Trigonal LiAgPb2Cl6 from first principles

The starting structure is a calculated one from the Alexandria database (agm004961054).

How was it computed?
Structure relaxed by r2SCAN in our DFT code. Also run on that structure: the hybrid HSE06 (VASP). Relaxed separately: PBEsol (our DFT code).

Computing times, on virtual CPUs of a shared AMD EPYC server
Method | k-points | One run
r2SCAN (our DFT code) | 5×5×5 | 79 s on 1 CPU
PBEsol (our DFT code) | 5×5×5 | 50 s on 1 CPU
SCAN (VASP) | 5×5×5 | not given
TASK (VASP) | 5×5×5 | not given
PBE0-1/3 (VASP) | 3×3×3 | not given
HSE06 (VASP) | 3×3×3 | not given
HSE06+BSE (VASP) | 4×4×4 | not given
One run is the wall time to compute the 10-atom cell from scratch, at fixed geometry with those k-points, plus any analysis of its bands, orbitals and charges, which differs between methods. The time of a method with +BSE in its name includes its semilocal bands and screening, but not the run whose gap it borrows.

Spin-orbit coupling is left out of the properties listed below, though the crystal holds Pb.

Where are the atoms?
data_LiAgPb2Cl6
_symmetry_space_group_name_H-M 'R3'
_symmetry_Int_Tables_number 146
_cell_length_a 7.089
_cell_length_b 7.089
_cell_length_c 18.267
_cell_angle_alpha 90
_cell_angle_beta 90
_cell_angle_gamma 120
loop_
_atom_site_label
_atom_site_fract_x
_atom_site_fract_y
_atom_site_fract_z
Li1 0 0 0.9997
Cl1 0.0029 0.391 0.2653
Cl2 0.2679 0.3048 0.0957
Ag1 0 0 0.4959
Pb1 0 0 0.2048
Pb2 0 0 0.7006

What does the calculation predict?
Property | Method and value
Band gap (eV) | r2SCAN gives 3.76, HSE06 gives 4.70, PBEsol gives 3.23
Formation energy (eV/atom) | r2SCAN gives −1.356, PBEsol gives −1.161
Volume per atom (Å³) | r2SCAN gives 26.50, PBEsol gives 25.59
Mean static permittivity | r2SCAN gives 16.8, PBEsol gives 15.8
Bulk modulus (GPa) | PBEsol gives 26
Harmonic-mean electron mass (m_e) | r2SCAN gives 1.412, PBEsol gives 1.371

In r2SCAN the gap is nearly direct; the valence edge is mainly Ag d and Cl p; the conduction edge is mainly Pb p. PBE0-1/3 typically makes a semiconductor's gap 1.1 eV too wide. The hybrid PBE0-1/3 in the program VASP disagrees on the band gap, giving 6.05 eV. Excitons were added by the Bethe-Salpeter equation (HSE06+BSE, in VASP), on r2SCAN bands moved rigidly to the gap of HSE06. In tests, such excitons' binding energies lay 10 to 90% above those of published calculations. The ions are held still. In a polar crystal their screening weakens the real binding, at times severalfold if it is well under 1 eV. The equation's k-mesh and limited bands can put its refractive index 5% off, or 10% near the absorption edge. HSE06's gap is often 1 to 3 eV too narrow in a wide-gap crystal, and about 1 eV in a thin film, which puts the excitons too low by as much, and an index up to 15% too high. In HSE06+BSE, the lowest direct exciton's binding energy is 0.99 eV, the lowest bright exciton's energy is 3.74 eV and the mean refractive index at 589 nm is 2.16. The binding energy counts from the smallest direct gap, and that exciton is bright.

What is known of its stability?
At 0 K, r2SCAN finds no imaginary vibration at the zone centre.